Computed properties of In2Ga3AlSb6 (Cm)

In2Ga3AlSb6 was built from In2Ga3AlAs6 (Cm; itself made from InAs by substitution) by replacing As by Sb.

How was it computed?
Structure relaxed by PBEsol in a DFT program. Also run on that structure: r2SCAN+D4. Relaxed separately: the machine-learned potential PET-OMat-S.

Computing times, on virtual CPUs of a shared Intel Xeon (Granite Rapids) server
Method | k-points | One run
PBEsol | 6×6×3 | 4 min on 2 CPUs
r2SCAN+D4 | 6×6×3 | 4.8 min on 2 CPUs
HSE06 | 4×4×2 | 22 min on 4 CPUs
PET-OMat-S | n/a | under 1 s on 1 CPU
One run is the wall time to compute the 12-atom cell from scratch, at fixed geometry with those k-points, plus any analysis of its bands, orbitals and charges, which differs between methods.

Where are the atoms?
data_In2Ga3AlSb6
_symmetry_space_group_name_H-M 'Cm'
_symmetry_Int_Tables_number 8
_cell_length_a 16.425
_cell_length_b 4.41
_cell_length_c 10.542
_cell_angle_alpha 90
_cell_angle_beta 105.93
_cell_angle_gamma 90
loop_
_atom_site_label
_atom_site_fract_x
_atom_site_fract_y
_atom_site_fract_z
Al1 0.7245 0 0.9427
Ga1 0.3901 0 0.2747
Ga2 0.0524 0 0.6159
Ga3 0.4454 0 0.8903
Sb1 0.2688 0 0.3956
Sb2 0.9818 0 0.3544
Sb3 0.9344 0 0.746
Sb4 0.6468 0 0.6827
Sb5 0.5974 0 0.0572
Sb6 0.3219 0 0.0125
In1 0.1081 0 0.2212
In2 0.7775 0 0.5578

Al has 4 Sb at 2.68 to 2.70 Å; In has 4 Sb at 2.77 to 2.81 Å; Ga has 4 Sb at 2.63 to 2.69 Å.

What does the calculation predict?
Method | Band gap (eV) | Formation energy (eV/atom) | Volume per atom (Å³) | Bulk modulus (GPa)
PBEsol | 0.00 | −0.079 | 30.60 | n/a
PET-OMat-S | n/a | −0.113 | 32.21 | 41
r2SCAN+D4 | 0.27 | n/a | n/a | n/a

It has no band gap in PBEsol.

What is known of its stability?
At 0 K, PET-OMat-S finds no imaginary vibration in a supercell of 24 atoms.